Relaxed structures: LaAuGa6

Biaxial strain was applied to LaAuGa6 in the (001) plane. Positive strain is tensile. Indices refer to the conventional cell of the ordered crystal (P4/mmm). The atoms and the rest of the lattice relaxed, so that the only stress is the imposed one.

LaAuGa6 (P4/mmm), relaxed in PBEsol (GPAW):
{"group": "P4/mmm", "cell": {"a": 4.493, "c": 7.733}, "sites": [["Au", "1b", 0, 0, 0.5], ["Ga", "2h", 0.5, 0.5, 0.1561], ["Ga", "4i", 0, 0.5, 0.3219], ["La", "1a", 0, 0, 0]]}

LaAuGa6 (P4/mmm), -3% biaxial strain in the (001) plane, relaxed in r2SCAN (VASP):
{"group": "P4/mmm", "cell": {"a": 4.38, "c": 7.957}, "sites": [["Au", "1b", 0, 0, 0.5], ["Ga", "2h", 0.5, 0.5, 0.1527], ["Ga", "4i", 0, 0.5, 0.3214], ["La", "1a", 0, 0, 0]]}

LaAuGa6 (P4/mmm), -3% biaxial strain in the (001) plane, relaxed in PBEsol (GPAW):
{"group": "P4/mmm", "cell": {"a": 4.358, "c": 7.992}, "sites": [["Au", "1b", 0, 0, 0.5], ["Ga", "2h", 0.5, 0.5, 0.1511], ["Ga", "4i", 0, 0.5, 0.3204], ["La", "1a", 0, 0, 0]]}

LaAuGa6 (P4/mmm), -1.5% biaxial strain in the (001) plane, relaxed in r2SCAN (VASP):
{"group": "P4/mmm", "cell": {"a": 4.448, "c": 7.82}, "sites": [["Au", "1b", 0, 0, 0.5], ["Ga", "2h", 0.5, 0.5, 0.155], ["Ga", "4i", 0, 0.5, 0.3224], ["La", "1a", 0, 0, 0]]}

LaAuGa6 (P4/mmm), -1.5% biaxial strain in the (001) plane, relaxed in PBEsol (GPAW):
{"group": "P4/mmm", "cell": {"a": 4.425, "c": 7.847}, "sites": [["Au", "1b", 0, 0, 0.5], ["Ga", "2h", 0.5, 0.5, 0.1537], ["Ga", "4i", 0, 0.5, 0.3214], ["La", "1a", 0, 0, 0]]}

LaAuGa6 (P4/mmm), +1.5% biaxial strain in the (001) plane, relaxed in r2SCAN (VASP):
{"group": "P4/mmm", "cell": {"a": 4.584, "c": 7.622}, "sites": [["Au", "1b", 0, 0, 0.5], ["Ga", "2h", 0.5, 0.5, 0.1595], ["Ga", "4i", 0, 0.5, 0.3233], ["La", "1a", 0, 0, 0]]}

LaAuGa6 (P4/mmm), +1.5% biaxial strain in the (001) plane, relaxed in PBEsol (GPAW):
{"group": "P4/mmm", "cell": {"a": 4.56, "c": 7.636}, "sites": [["Au", "1b", 0, 0, 0.5], ["Ga", "2h", 0.5, 0.5, 0.1584], ["Ga", "4i", 0, 0.5, 0.3221], ["La", "1a", 0, 0, 0]]}

LaAuGa6 (P4/mmm), +3% biaxial strain in the (001) plane, relaxed in r2SCAN (VASP):
{"group": "P4/mmm", "cell": {"a": 4.651, "c": 7.542}, "sites": [["Au", "1b", 0, 0, 0.5], ["Ga", "2h", 0.5, 0.5, 0.1615], ["Ga", "4i", 0, 0.5, 0.3233], ["La", "1a", 0, 0, 0]]}

LaAuGa6 (P4/mmm), +3% biaxial strain in the (001) plane, relaxed in PBEsol (GPAW):
{"group": "P4/mmm", "cell": {"a": 4.628, "c": 7.545}, "sites": [["Au", "1b", 0, 0, 0.5], ["Ga", "2h", 0.5, 0.5, 0.1607], ["Ga", "4i", 0, 0.5, 0.322], ["La", "1a", 0, 0, 0]]}

LaAuGa6 (P4/mmm), +3% biaxial strain in the (001) plane, other dimensions held, relaxed in r2SCAN (VASP):
{"group": "P4/mmm", "cell": {"a": 4.651, "c": 7.713}, "sites": [["Au", "1b", 0, 0, 0.5], ["Ga", "2h", 0.5, 0.5, 0.1598], ["Ga", "4i", 0, 0.5, 0.3242], ["La", "1a", 0, 0, 0]]}

LaAuGa6 (P4/mmm), +3% biaxial strain in the (001) plane, other dimensions held, relaxed in PBEsol (GPAW):
{"group": "P4/mmm", "cell": {"a": 4.628, "c": 7.733}, "sites": [["Au", "1b", 0, 0, 0.5], ["Ga", "2h", 0.5, 0.5, 0.1588], ["Ga", "4i", 0, 0.5, 0.323], ["La", "1a", 0, 0, 0]]}
